Relaxed structures: Mo3RuFe8

One point defect at a time was put into Mo3RuFe8: Fe vacancy (site 2 of 4); Mo vacancy (next to 12 Fe, 1 Mo and 3 Ru); Mo vacancy (next to 12 Fe and 4 Mo). The perfect cell has 36 atoms. Its lattice was held, and the atoms relaxed.

Mo3RuFe8 (P3m1), spin-polarized, relaxed in r2SCAN:
{"group": "P3m1", "cell": {"a": 4.796, "c": 7.769}, "sites": [["Fe", "1b", "1/3", "2/3", 0.4382], ["Fe", "1b", "1/3", "2/3", 0.9386], ["Fe", "3d", 0.1637, 0.3275, 0.6907], ["Fe", "3d", 0.5031, 0.0063, 0.1869], ["Mo", "1a", 0, 0, 0.0026], ["Mo", "1a", 0, 0, 0.3757], ["Mo", "1c", "2/3", "1/3", 0.5009], ["Ru", "1c", "2/3", "1/3", 0.8795]]}

A neutral Fe vacancy (site 2 of 4) in Mo3RuFe8 (P3m1), 36-atom cell, spin-polarized, relaxed in r2SCAN (doubtful):
{"group": "P31m", "cell": {"a": 8.307, "c": 7.769}, "sites": [["Fe", "1a", 0, 0, 0.4386], ["Fe", "2b", "1/3", "2/3", 0.4379], ["Fe", "2b", "1/3", "2/3", 0.9386], ["Fe", "3c", 0, 0.1656, 0.714], ["Fe", "3c", 0, 0.834, 0.1636], ["Fe", "6d", 0.1637, 0.6692, 0.1891], ["Fe", "6d", 0.1642, 0.4943, 0.6885], ["Mo", "3c", 0, 0.3294, 0.3759], ["Mo", "3c", 0, 0.3415, 0.0044], ["Mo", "3c", 0, 0.6703, 0.5015], ["Ru", "3c", 0, 0.66, 0.8771]]}

A neutral Fe vacancy (site 2 of 4) in Mo3RuFe8 (P3m1), 36-atom cell, spin-polarized, relaxed in PBEsol:
{"group": "P31m", "cell": {"a": 7.971, "c": 7.587}, "sites": [["Fe", "1a", 0, 0, 0.4356], ["Fe", "2b", "1/3", "2/3", 0.4375], ["Fe", "2b", "1/3", "2/3", 0.9383], ["Fe", "3c", 0, 0.1659, 0.7003], ["Fe", "3c", 0, 0.8336, 0.1751], ["Fe", "6d", 0.1629, 0.6677, 0.1888], ["Fe", "6d", 0.1639, 0.4948, 0.6896], ["Mo", "3c", 0, 0.3328, 0.3717], ["Mo", "3c", 0, 0.3375, 0.0008], ["Mo", "3c", 0, 0.667, 0.5129], ["Ru", "3c", 0, 0.662, 0.8753]]}

A neutral Mo vacancy (next to 12 Fe, 1 Mo and 3 Ru) in Mo3RuFe8 (P3m1), 36-atom cell, spin-polarized, relaxed in r2SCAN:
{"group": "P31m", "cell": {"a": 8.307, "c": 7.769}, "sites": [["Fe", "3c", 0, 0.4975, 0.1858], ["Fe", "3c", 0, 0.6647, 0.4379], ["Fe", "3c", 0, 0.6728, 0.9389], ["Fe", "3c", 0, 0.8373, 0.6899], ["Fe", "6d", 0.1621, 0.3308, 0.1873], ["Fe", "6d", 0.1685, 0.6646, 0.6913], ["Mo", "1a", 0, 0, 0.3765], ["Mo", "2b", "1/3", "2/3", 0.0027], ["Mo", "2b", "1/3", "2/3", 0.3775], ["Mo", "3c", 0, 0.3335, 0.5014], ["Ru", "3c", 0, 0.3386, 0.8781]]}

A neutral Mo vacancy (next to 12 Fe, 1 Mo and 3 Ru) in Mo3RuFe8 (P3m1), 36-atom cell, spin-polarized, relaxed in PBEsol (doubtful):
{"group": "P31m", "cell": {"a": 7.971, "c": 7.587}, "sites": [["Fe", "3c", 0, 0.4968, 0.1889], ["Fe", "3c", 0, 0.6692, 0.4391], ["Fe", "3c", 0, 0.6699, 0.9397], ["Fe", "3c", 0, 0.8395, 0.6913], ["Fe", "6d", 0.1612, 0.3317, 0.1883], ["Fe", "6d", 0.1711, 0.6687, 0.6895], ["Mo", "1a", 0, 0, 0.3562], ["Mo", "2b", "1/3", "2/3", 0.368], ["Mo", "2b", "1/3", "2/3", 0.998], ["Mo", "3c", 0, 0.3345, 0.5149], ["Ru", "3c", 0, 0.3382, 0.876]]}

A neutral Mo vacancy (next to 12 Fe and 4 Mo) in Mo3RuFe8 (P3m1), 36-atom cell, spin-polarized, relaxed in r2SCAN (doubtful):
{"group": "P31m", "cell": {"a": 8.307, "c": 7.769}, "sites": [["Fe", "3c", 0, 0.496, 0.1882], ["Fe", "3c", 0, 0.6643, 0.9397], ["Fe", "3c", 0, 0.6707, 0.4385], ["Fe", "3c", 0, 0.8368, 0.6899], ["Fe", "6d", 0.1621, 0.3285, 0.1891], ["Fe", "6d", 0.168, 0.6636, 0.6896], ["Mo", "1a", 0, 0, 0.9943], ["Mo", "2b", "1/3", "2/3", 0.0024], ["Mo", "2b", "1/3", "2/3", 0.375], ["Mo", "3c", 0, 0.3354, 0.5001], ["Ru", "3c", 0, 0.3318, 0.8817]]}

A neutral Mo vacancy (next to 12 Fe and 4 Mo) in Mo3RuFe8 (P3m1), 36-atom cell, spin-polarized, relaxed in PBEsol:
{"group": "P31m", "cell": {"a": 7.971, "c": 7.587}, "sites": [["Fe", "3c", 0, 0.4962, 0.1886], ["Fe", "3c", 0, 0.666, 0.4373], ["Fe", "3c", 0, 0.6689, 0.9368], ["Fe", "3c", 0, 0.8379, 0.6889], ["Fe", "6d", 0.1627, 0.3322, 0.1907], ["Fe", "6d", 0.1692, 0.6655, 0.6892], ["Mo", "1a", 0, 0, 0.0056], ["Mo", "2b", "1/3", "2/3", 0.3709], ["Mo", "2b", "1/3", "2/3", 0.9982], ["Mo", "3c", 0, 0.327, 0.5101], ["Ru", "3c", 0, 0.3341, 0.8755]]}
